Relaxed structures: Ta4AlC3

The amount of Au in Ta4AlC3 was varied, by putting it in place of one Ta atom (6-fold site) in cells of 64 and 16 atoms. In each cell the atoms and the lattice relaxed.

Au substituting for Ta (6-fold site) in Ta4AlC3 (P63/mmc), 3.12% Au, relaxed in r2SCAN:
{"group": "P3m1", "cell": {"a": 6.254, "c": 24.259}, "sites": [["Al", "1a", 0, 0, 0.2512], ["Al", "1c", "2/3", "1/3", 0.7494], ["Al", "3d", 0.1667, 0.3335, 0.7494], ["Al", "3d", 0.5043, 0.0085, 0.2514], ["Au", "1a", 0, 0, 0.04], ["C", "1a", 0, 0, 0.6079], ["C", "1a", 0, 0, 0.8918], ["C", "1b", "1/3", "2/3", 0.0008], ["C", "1b", "1/3", "2/3", 0.5005], ["C", "1c", "2/3", "1/3", 0.1088], ["C", "1c", "2/3", "1/3", 0.393], ["C", "3d", 0.0001, 0.5001, 0.6079], ["C", "3d", 0.0031, 0.5015, 0.8908], ["C", "3d", 0.1672, 0.3343, 0.393], ["C", "3d", 0.1728, 0.3457, 0.1116], ["C", "3d", 0.3332, 0.1666, 0.5005], ["C", "3d", 0.3567, 0.1784, 0.9968], ["Ta", "1a", 0, 0, 0.4453], ["Ta", "1b", "1/3", "2/3", 0.1642], ["Ta", "1b", "1/3", "2/3", 0.3431], ["Ta", "1b", "1/3", "2/3", 0.6572], ["Ta", "1b", "1/3", "2/3", 0.8408], ["Ta", "1c", "2/3", "1/3", 0.5556], ["Ta", "1c", "2/3", "1/3", 0.9403], ["Ta", "3d", 0.1665, 0.333, 0.5556], ["Ta", "3d", 0.1672, 0.3345, 0.9445], ["Ta", "3d", 0.3315, 0.1658, 0.8409], ["Ta", "3d", 0.3323, 0.1662, 0.1588], ["Ta", "3d", 0.3332, 0.1666, 0.6573], ["Ta", "3d", 0.3333, 0.1667, 0.3439], ["Ta", "3d", 0.5001, 0.0002, 0.4453], ["Ta", "3d", 0.5001, 0.0002, 0.0557]]}

Au substituting for Ta (6-fold site) in Ta4AlC3 (P63/mmc), 3.12% Au, relaxed in PBEsol:
{"group": "P3m1", "cell": {"a": 6.223, "c": 24.161}, "sites": [["Al", "1a", 0, 0, 0.2512], ["Al", "1c", "2/3", "1/3", 0.7494], ["Al", "3d", 0.1668, 0.3335, 0.7495], ["Al", "3d", 0.5033, 0.0066, 0.2514], ["Au", "1a", 0, 0, 0.0413], ["C", "1a", 0, 0, 0.608], ["C", "1a", 0, 0, 0.8917], ["C", "1b", "1/3", "2/3", 0.0006], ["C", "1b", "1/3", "2/3", 0.5005], ["C", "1c", "2/3", "1/3", 0.1089], ["C", "1c", "2/3", "1/3", 0.393], ["C", "3d", 0.0001, 0.5, 0.608], ["C", "3d", 0.0025, 0.5013, 0.8907], ["C", "3d", 0.1671, 0.3341, 0.3929], ["C", "3d", 0.1719, 0.3438, 0.1113], ["C", "3d", 0.3332, 0.1666, 0.5005], ["C", "3d", 0.3544, 0.1772, 0.9971], ["Ta", "1a", 0, 0, 0.4454], ["Ta", "1b", "1/3", "2/3", 0.1633], ["Ta", "1b", "1/3", "2/3", 0.3434], ["Ta", "1b", "1/3", "2/3", 0.657], ["Ta", "1b", "1/3", "2/3", 0.8412], ["Ta", "1c", "2/3", "1/3", 0.5555], ["Ta", "1c", "2/3", "1/3", 0.9405], ["Ta", "3d", 0.1665, 0.333, 0.5554], ["Ta", "3d", 0.1674, 0.3347, 0.9445], ["Ta", "3d", 0.3316, 0.1658, 0.8411], ["Ta", "3d", 0.3325, 0.1663, 0.1586], ["Ta", "3d", 0.3333, 0.1666, 0.6571], ["Ta", "3d", 0.3333, 0.1667, 0.344], ["Ta", "3d", 0.5001, 0.0003, 0.4455], ["Ta", "3d", 0.5003, 0.0005, 0.0554]]}

Au substituting for Ta (6-fold site) in Ta4AlC3 (P63/mmc), 3.12% Au, relaxed in r2SCAN+SOC:
{"group": "P3m1", "cell": {"a": 6.25, "c": 24.253}, "sites": [["Al", "1a", 0, 0, 0.2512], ["Al", "1c", "2/3", "1/3", 0.7494], ["Al", "3d", 0.1667, 0.3333, 0.7494], ["Al", "3d", 0.5041, 0.0081, 0.2514], ["Au", "1a", 0, 0, 0.039], ["C", "1a", 0, 0, 0.6079], ["C", "1a", 0, 0, 0.8918], ["C", "1b", "1/3", "2/3", 0.0008], ["C", "1b", "1/3", "2/3", 0.5005], ["C", "1c", "2/3", "1/3", 0.1089], ["C", "1c", "2/3", "1/3", 0.3931], ["C", "3d", 0.0001, 0.5001, 0.6079], ["C", "3d", 0.0031, 0.5015, 0.8908], ["C", "3d", 0.1672, 0.3343, 0.393], ["C", "3d", 0.1725, 0.3449, 0.1115], ["C", "3d", 0.3332, 0.1666, 0.5005], ["C", "3d", 0.3569, 0.1784, 0.9968], ["Ta", "1a", 0, 0, 0.4452], ["Ta", "1b", "1/3", "2/3", 0.1641], ["Ta", "1b", "1/3", "2/3", 0.3431], ["Ta", "1b", "1/3", "2/3", 0.6572], ["Ta", "1b", "1/3", "2/3", 0.8408], ["Ta", "1c", "2/3", "1/3", 0.5556], ["Ta", "1c", "2/3", "1/3", 0.9405], ["Ta", "3d", 0.0001, 0.5001, 0.0559], ["Ta", "3d", 0.1665, 0.333, 0.5556], ["Ta", "3d", 0.1673, 0.3347, 0.9445], ["Ta", "3d", 0.3315, 0.1658, 0.8409], ["Ta", "3d", 0.3323, 0.1661, 0.1588], ["Ta", "3d", 0.3332, 0.1666, 0.6573], ["Ta", "3d", 0.3333, 0.1667, 0.3439], ["Ta", "3d", 0.5001, 0.0002, 0.4453]]}

Au substituting for Ta (6-fold site) in Ta4AlC3 (P63/mmc), 3.12% Au, relaxed in HSE06:
{"group": "P3m1", "cell": {"a": 6.24, "c": 24.211}, "sites": [["Al", "1a", 0, 0, 0.2513], ["Al", "1c", "2/3", "1/3", 0.7494], ["Al", "3d", 0.1667, 0.3334, 0.7494], ["Al", "3d", 0.504, 0.008, 0.2515], ["Au", "1a", 0, 0, 0.0395], ["C", "1a", 0, 0, 0.6077], ["C", "1a", 0, 0, 0.8919], ["C", "1b", "1/3", "2/3", 0.0008], ["C", "1b", "1/3", "2/3", 0.5005], ["C", "1c", "2/3", "1/3", 0.1087], ["C", "1c", "2/3", "1/3", 0.3933], ["C", "3d", 0.0001, 0.5, 0.6077], ["C", "3d", 0.0032, 0.5016, 0.8909], ["C", "3d", 0.1671, 0.3342, 0.3932], ["C", "3d", 0.1729, 0.3459, 0.1114], ["C", "3d", 0.3332, 0.1666, 0.5005], ["C", "3d", 0.3573, 0.1787, 0.9967], ["Ta", "1a", 0, 0, 0.4453], ["Ta", "1b", "1/3", "2/3", 0.1641], ["Ta", "1b", "1/3", "2/3", 0.3435], ["Ta", "1b", "1/3", "2/3", 0.6569], ["Ta", "1b", "1/3", "2/3", 0.8409], ["Ta", "1c", "2/3", "1/3", 0.5557], ["Ta", "1c", "2/3", "1/3", 0.9404], ["Ta", "3d", 0.1666, 0.3331, 0.5556], ["Ta", "3d", 0.1672, 0.3343, 0.9446], ["Ta", "3d", 0.3315, 0.1658, 0.8411], ["Ta", "3d", 0.3326, 0.1663, 0.1586], ["Ta", "3d", 0.3332, 0.1666, 0.6569], ["Ta", "3d", 0.3332, 0.1666, 0.3442], ["Ta", "3d", 0.5001, 0.0001, 0.4454], ["Ta", "3d", 0.5001, 0.0002, 0.0557]]}

Au substituting for Ta (6-fold site) in Ta4AlC3 (P63/mmc), 12.5% Au, relaxed in r2SCAN:
16
Lattice="3.1315 0 0 -1.5657 2.7307 -0.0363 0 -0.3208 24.9169" pbc="T T T"
Au 1.554 0.433 1.186
C 1.554 0.485 3.256
Ta 1.554 2.315 4.172
Al -0.012 1.44 6.478
Ta 1.554 2.389 8.709
C 1.554 0.587 9.924
Ta -0.012 1.515 11.18
C 1.554 2.446 12.499
Ta 1.554 0.647 13.855
C -0.012 1.575 15.11
Ta 1.554 2.505 16.287
Al 1.554 0.716 18.549
Ta -0.012 -0.166 20.772
C -0.012 1.654 21.934
Ta 1.554 0.753 23.318
C -0.012 -0.122 24.484

Au substituting for Ta (6-fold site) in Ta4AlC3 (P63/mmc), 12.5% Au, relaxed in PBEsol:
16
Lattice="3.115 0 0 -1.5575 2.7167 -0.0348 0 -0.3075 24.7682" pbc="T T T"
Au 1.546 0.435 1.162
C 1.546 0.489 3.211
Ta 1.546 2.307 4.144
Al -0.012 1.439 6.426
Ta 1.546 2.384 8.653
C 1.546 0.591 9.856
Ta -0.012 1.514 11.112
C 1.546 2.441 12.424
Ta 1.546 0.65 13.77
C -0.012 1.574 15.026
Ta 1.546 2.498 16.193
Al 1.546 0.718 18.446
Ta -0.012 -0.159 20.666
C -0.012 1.651 21.822
Ta 1.546 0.758 23.172
C -0.012 -0.116 24.377

Au substituting for Ta (6-fold site) in Ta4AlC3 (P63/mmc), 12.5% Au, relaxed in r2SCAN+SOC:
16
Lattice="3.1289 0 0 -1.5645 2.7289 -0.0361 0 -0.3198 24.8947" pbc="T T T"
Au 1.553 0.427 1.184
C 1.553 0.487 3.246
Ta 1.553 2.315 4.168
Al -0.012 1.44 6.468
Ta 1.553 2.389 8.698
C 1.553 0.587 9.912
Ta -0.012 1.515 11.167
C 1.553 2.446 12.488
Ta 1.553 0.647 13.843
C -0.012 1.575 15.097
Ta 1.553 2.504 16.275
Al 1.553 0.717 18.535
Ta -0.012 -0.165 20.756
C -0.012 1.653 21.92
Ta 1.553 0.752 23.298
C -0.012 -0.123 24.47

Au substituting for Ta (6-fold site) in Ta4AlC3 (P63/mmc), 12.5% Au, relaxed in HSE06:
16
Lattice="3.1256 0 0 -1.5628 2.7251 -0.0368 0 -0.3257 24.8998" pbc="T T T"
Au 1.551 0.436 1.186
C 1.551 0.477 3.262
Ta 1.551 2.301 4.159
Al -0.012 1.431 6.482
Ta 1.551 2.381 8.713
C 1.551 0.582 9.924
Ta -0.012 1.508 11.172
C 1.551 2.439 12.489
Ta 1.551 0.644 13.843
C -0.012 1.571 15.091
Ta 1.551 2.498 16.263
Al 1.551 0.713 18.532
Ta -0.012 -0.166 20.758
C -0.012 1.649 21.918
Ta 1.551 0.749 23.309
C -0.012 -0.125 24.461
